Magnetic moments of K2VF6 (Cmcm)

The starting structure is that of Cs2VF6 (Cmcm), with Cs replaced by K.

Method
VASP relaxed the atoms and the lattice in PBE+U, with PBE PAW potentials (F, K_sv, V_pv), a 520 eV cutoff, Gaussian smearing of 0.05 eV, U = 3.25 eV on V d and 4×4×3 k-points along the computed cell's own vectors. r2SCAN was run once at that geometry, with no U, from the same starting spins. The spins are collinear and spin–orbit coupling is left out, so no moment has an orbital part. An atom's moment is the part within a sphere round it, so the atoms' moments needn't add up to the cell's. In a test, such moments on V to Ni lay typically 0.2 to 0.4 μB from measured ordered moments. In a test, a search of spin orders like the one below ended with antiparallel spins for three in four known antiferromagnets, and with parallel ones for seven in eight ferromagnets.

Computing times, on virtual CPUs of a shared Intel Xeon server
Method | k-points | Work | Runs | Total CPU time
PBE+U (VASP) | 4×4×3 | 1 cell of 18 atoms, relaxed | 4 | 88 min
r2SCAN (VASP) | 4×4×3 | 1 cell of 18 atoms, fixed geometry | 1 | 95 min
A total includes any relaxation, mostly from another method's geometry, and further runs for band edges, spin states, other properties or references, whose cells and meshes can differ.

The PBE+U formation energy is against the pure elements, each relaxed by the same method but with no U on V. It includes the fitted corrections of Wang et al. (2021) that the Materials Project uses: −0.462 eV for each F and −1.700 eV for each V. In a test on known compounds, such values lay typically 0.05 eV per atom from measured enthalpies, and over 0.18 in one case of ten. It doesn't show whether the crystal is stable against other compounds.

Results
Property | Method and value
Net spin moment of the 18-atom cell | PBE+U gives 2.00 μB, r2SCAN gives 2.00 μB
Formation energy | PBE+U gives −3.173 eV/atom
Volume | PBE+U gives 15.53 Å³ per atom

In PBE+U the state given has parallel spins, and a gap at the computed k-points. Its spins started with sizes of 3 μB on V. The crystal was first relaxed from a start with parallel spins, and one other pattern of signs was then tried at that geometry. The first state is the one given. The other had antiparallel spins that cancel, and lay within 1 meV per atom of V of it, above or below. So small a difference leaves the true order open. The relaxation kept the symmetry of the atoms and their starting spins. Any distortions of under 0.02 Å were then averaged out.

Structure
The crystal is orthorhombic (Cmcm). Its 18-atom cell in JSON:
{"lattice_angstrom": [[2.9297, -6.8555, 0.0], [2.9297, 6.8555, 0.0], [0.0, 0.0, 6.9596]], "species": ["F", "F", "F", "F", "F", "F", "F", "F", "F", "F", "F", "F", "K", "K", "K", "K", "V", "V"], "fractional": [[0.7546, 0.2454, 0.75], [0.2454, 0.7546, 0.25], [0.486, 0.514, 0.75], [0.514, 0.486, 0.25], [0.8571, 0.6128, 0.5601], [0.6128, 0.8571, 0.4399], [0.6128, 0.8571, 0.0601], [0.8571, 0.6128, 0.9399], [0.3872, 0.1429, 0.5601], [0.1429, 0.3872, 0.4399], [0.3872, 0.1429, 0.9399], [0.1429, 0.3872, 0.0601], [0.9538, 0.0462, 0.75], [0.0462, 0.9538, 0.25], [0.2718, 0.7282, 0.75], [0.7282, 0.2718, 0.25], [0.6187, 0.3813, 0.75], [0.3813, 0.6187, 0.25]]}

Spin moments in μB, in the same order of atoms:
PBE+U: −0.02 −0.02 −0.03 −0.03 0.01 0.01 0.01 0.01 0.01 0.01 0.01 0.01 0.00 0.00 0.00 0.00 0.98 0.98
r2SCAN: −0.02 −0.02 −0.03 −0.03 0.01 0.01 0.01 0.01 0.01 0.01 0.01 0.01 0.00 0.00 0.00 0.00 0.96 0.96